Relaxed structures: Bi4V2O11

One point defect at a time was put into Bi4V2O11: O vacancy (site 5 of 6); O interstitial. The perfect cell has 34 atoms. Its lattice was held, and the atoms relaxed.

A neutral O vacancy (site 5 of 6) in Bi4V2O11 (P-1), 34-atom cell, spin-polarized, relaxed in HSE06:
33
Lattice="-5.4047 5.5375 -0.226 -6.0913 -5.934 0.0182 0.0224 -3.0485 7.933" pbc="T T T"
Bi -5.66 0.054 -0.088
Bi -3.088 2.436 -0.095
O -9.294 -0.819 1.031
O -4.939 1.8 1.034
O -2.065 0.76 1.144
O -5.553 -3.787 1.167
O -3.832 -1.213 1.327
O -7.449 1.044 1.618
V -2.704 -0.436 2.234
V -8.248 -0.349 2.195
O -7.076 -1.662 2.438
V -5.873 2.337 2.58
V -6.054 -3.128 2.696
O -1.46 -1.552 2.675
O -6.91 -4.24 3.552
O -4.785 -2.699 3.639
O -3.466 0.28 3.587
O -10.483 -2.778 3.682
O -9.056 -0.047 3.671
O -6.355 1.296 4.012
Bi -9.112 -3.848 4.875
Bi -5.714 -6.439 5.059
Bi -3.103 -3.693 5.21
Bi -5.699 -0.355 5.198
O -9.954 -2.105 6.247
O -4.205 0.83 6.236
O -4.575 -4.902 6.338
O -7.237 0.708 6.417
O -7.243 -7.246 6.591
O -6.983 -1.964 6.563
O -4.033 -2.11 6.699
Bi -8.579 -0.697 7.475
Bi -6.139 -8.532 7.895

A neutral O vacancy (site 5 of 6) in Bi4V2O11 (P-1), 34-atom cell, spin-polarized, relaxed in PBEsol:
33
Lattice="-5.3437 5.4873 -0.2119 -5.9053 -5.7641 0.0529 0.0206 -3.0066 7.8217" pbc="T T T"
Bi -2.948 2.514 -0.069
O -9.147 -0.748 1.014
O -4.846 1.826 1.091
O -5.368 -3.668 1.155
O -2.028 0.753 1.178
O -3.871 -1.181 1.262
O -7.315 1.165 1.647
V -2.706 -0.436 2.236
V -8.108 -0.27 2.228
O -6.919 -1.589 2.488
V -5.751 2.356 2.541
O -1.441 -1.609 2.632
V -5.832 -3.016 2.695
O -10.215 -2.555 3.489
O -6.659 -4.173 3.6
O -3.427 0.251 3.638
O -4.551 -2.521 3.667
O -8.902 0.067 3.73
O -6.149 1.393 3.949
Bi -8.8 -3.598 4.828
Bi -5.612 -6.203 4.933
Bi -2.936 -3.46 5.215
Bi -5.537 -0.425 5.162
O -9.81 -1.976 6.154
O -4.076 0.89 6.227
O -4.536 -4.67 6.32
O -6.939 -1.985 6.349
O -1.289 -1.449 6.372
O -7.009 0.804 6.457
O -4.072 -1.931 6.583
Bi -8.461 -0.63 7.459
Bi -5.576 -3.036 7.721
Bi -5.985 -8.512 7.752

A neutral O vacancy (site 5 of 6) in Bi4V2O11 (P-1), 34-atom cell, spin-polarized, relaxed in r2SCAN:
33
Lattice="-5.3873 5.5088 -0.199 -5.9644 -5.7968 0.063 0.0017 -3.0174 7.8551" pbc="T T T"
Bi -3.034 2.486 -0.052
O -4.89 1.813 1.048
O -5.47 -3.678 1.147
O -9.223 -0.706 1.055
O -2.065 0.755 1.165
O -3.879 -1.185 1.308
O -7.369 1.145 1.712
V -2.729 -0.422 2.252
V -8.175 -0.268 2.26
O -6.988 -1.586 2.497
V -5.829 2.368 2.555
V -5.926 -3.041 2.693
O -1.459 -1.556 2.67
O -6.763 -4.181 3.572
O -10.257 -2.575 3.586
O -4.627 -2.601 3.633
O -3.48 0.274 3.633
O -8.968 0.044 3.752
O -6.202 1.416 4.065
Bi -8.931 -3.644 4.887
Bi -5.656 -6.294 4.984
Bi -2.985 -3.509 5.222
Bi -5.633 -0.348 5.175
O -9.903 -2.009 6.226
O -4.542 -4.743 6.335
O -4.159 0.864 6.252
O -1.269 -1.436 6.422
O -7.005 -1.965 6.452
O -7.126 0.789 6.478
O -4.066 -2.007 6.63
Bi -8.539 -0.634 7.483
Bi -6.082 -8.506 7.814
Bi -5.619 -3.012 7.754

A neutral O interstitial in Bi4V2O11 (P-1), 34-atom cell, relaxed in HSE06:
35
Lattice="-5.4047 5.5375 -0.226 -6.0913 -5.934 0.0182 0.0224 -3.0485 7.933" pbc="T T T"
Bi -5.595 0.065 -0.09
O -6.256 -2.849 0.957
O -7.686 0.554 1.172
O -5.074 1.855 1.176
O -5.301 -3.853 1.32
O -1.912 0.707 1.255
O -9.429 -1.401 1.384
O -3.891 -1.01 1.408
V -8.37 -0.544 2.287
V -2.628 -0.414 2.271
O -1.468 -1.751 2.56
V -5.672 2.489 2.648
V -6 -3.023 2.84
O -7.174 -1.637 3.063
O -9.154 0.228 3.58
O -6.376 1.305 3.596
O -4.478 3.125 3.586
O -6.693 -4.251 3.706
O -4.715 -2.486 3.716
O -3.153 0.281 3.741
Bi -8.691 -3.867 5.016
Bi -5.558 -0.424 5.228
Bi -3.004 -3.574 5.251
Bi -5.768 -6.2 5.358
O -4.162 1.031 6.209
O -7.458 -5.065 6.331
O -4.406 -4.797 6.408
O -6.969 0.882 6.406
O -9.876 -2.051 6.483
O -6.878 -1.825 6.465
O -1.1 -1.778 6.478
O -4.059 -1.903 6.588
Bi -5.318 2.468 7.485
Bi -8.46 -0.751 7.558
Bi -2.541 -0.546 7.634

A neutral O interstitial in Bi4V2O11 (P-1), 34-atom cell, relaxed in PBEsol:
35
Lattice="-5.3437 5.4873 -0.2119 -5.9053 -5.7641 0.0529 0.0206 -3.0066 7.8217" pbc="T T T"
O -6.093 -2.733 0.93
O -4.897 1.894 1.133
O -7.483 0.592 1.227
O -5.112 -3.734 1.296
O -9.339 -1.291 1.297
O -1.913 0.777 1.291
O -3.86 -1.031 1.357
V -8.254 -0.491 2.29
V -2.628 -0.39 2.286
O -1.414 -1.703 2.525
V -5.507 2.517 2.595
V -5.855 -2.954 2.822
O -7.098 -1.638 3.083
O -9.06 0.317 3.54
O -10.224 -2.549 3.602
O -6.204 1.324 3.582
O -6.513 -4.208 3.711
O -4.573 -2.351 3.704
O -3.2 0.249 3.761
Bi -8.411 -3.505 5.103
Bi -5.352 -0.42 5.082
Bi -2.795 -3.362 5.204
Bi -5.642 -6.042 5.256
O -6.868 -1.858 6.233
O -4.027 1.011 6.231
O -1.202 -1.785 6.297
O -4.241 -4.677 6.375
O -9.689 -1.947 6.396
O -4.032 -1.849 6.441
O -6.817 0.914 6.411
O -7.135 -4.729 6.463
Bi -5.316 2.434 7.444
Bi -8.252 -0.593 7.493
Bi -5.556 -3.113 7.649
Bi -2.627 -0.452 7.6

A neutral O interstitial in Bi4V2O11 (P-1), 34-atom cell, relaxed in r2SCAN:
35
Lattice="-5.3873 5.5088 -0.199 -5.9644 -5.7968 0.063 0.0017 -3.0174 7.8551" pbc="T T T"
O -6.106 -2.793 0.934
O -5.004 1.894 1.139
O -7.596 0.605 1.21
O -1.932 0.767 1.301
O -5.134 -3.795 1.352
O -9.416 -1.302 1.362
O -3.911 -0.988 1.41
V -8.323 -0.483 2.308
V -2.646 -0.383 2.308
O -1.454 -1.72 2.545
V -5.601 2.505 2.619
V -5.902 -2.965 2.838
O -7.136 -1.626 3.054
O -10.369 -2.63 3.639
O -9.106 0.301 3.595
O -6.295 1.301 3.583
O -6.578 -4.199 3.736
O -4.631 -2.371 3.735
O -3.178 0.272 3.796
Bi -8.532 -3.594 5.106
Bi -2.884 -3.409 5.224
Bi -5.456 -0.407 5.152
Bi -5.711 -6.064 5.311
O -4.099 1.038 6.239
O -6.904 -1.823 6.327
O -7.265 -4.809 6.445
O -4.319 -4.675 6.389
O -1.197 -1.773 6.367
O -6.899 0.924 6.423
O -9.788 -1.95 6.456
O -4.063 -1.855 6.507
Bi -8.353 -0.627 7.535
Bi -5.362 2.447 7.475
Bi -2.611 -0.471 7.613
Bi -5.586 -3.048 7.729
